Crystal record: HfSn2S6 (C2/m)

The starting structure is that of SnS2 (P-3m1), with 1/3 of the Sn replaced by Hf in one ordered arrangement.

VASP relaxed the cell in PBE+D3(BJ), with PBE PAW potentials (S, Sn_d, Hf_pv), a 450 eV cutoff, Gaussian smearing of 0.02 eV. That geometry also served for the hybrid HSE06@PBE (GPAW). A copy was also relaxed with the machine-learned potential PET-OMAD-S+D3(BJ).

Computing times, on virtual CPUs of a shared server
Method | k-points | One run
PBE+D3(BJ) (VASP) | 7×7×3 | not given
GLLB-SC (GPAW) | 7×7×3 | 3.1 min on 2 CPUs
HSE06@PBE (GPAW) | 4×4×2 | 6.6 min on 2 CPUs
PET-OMAD-S+D3(BJ) | n/a | under 1 s on 1 CPU
One run is the wall time to compute the 9-atom cell from scratch, at fixed geometry with those k-points, plus any analysis of its bands, orbitals and charges, which differs between methods.

The HSE06@PBE k-mesh misses a band edge, which was reached by a step of 0.18 eV along the PBE+D3(BJ) bands. The formation energy's elemental references include the S8 molecule.

data_HfSn2S6
_symmetry_space_group_name_H-M 'C2/m'
_symmetry_Int_Tables_number 12
_cell_length_a 13.164
_cell_length_b 3.639
_cell_length_c 8.686
_cell_angle_alpha 90
_cell_angle_beta 104.23
_cell_angle_gamma 90
loop_
_atom_site_label
_atom_site_fract_x
_atom_site_fract_y
_atom_site_fract_z
S1 0.3618 0 0.4751
S2 0.0249 0 0.8036
S3 0.6933 0 0.14
Sn1 0.3342 0 0.1678
Hf1 0 0 0.5

At 0 K, PET-OMAD-S+D3(BJ) finds no imaginary vibration in a supercell of 36 atoms.

Method | Band gap (eV) | Formation energy (eV/atom) | Volume per atom (Å³) | Bulk modulus (GPa)
PBE+D3(BJ) | 0.54 | −0.876 | 22.41 | n/a
HSE06@PBE | 1.37 | n/a | n/a | n/a
PET-OMAD-S+D3(BJ) | n/a | −0.934 | 20.96 | 42

In PBE+D3(BJ) the gap is indirect; the valence edge is mainly S p; the conduction edge is mainly Sn s, S p and Hf d.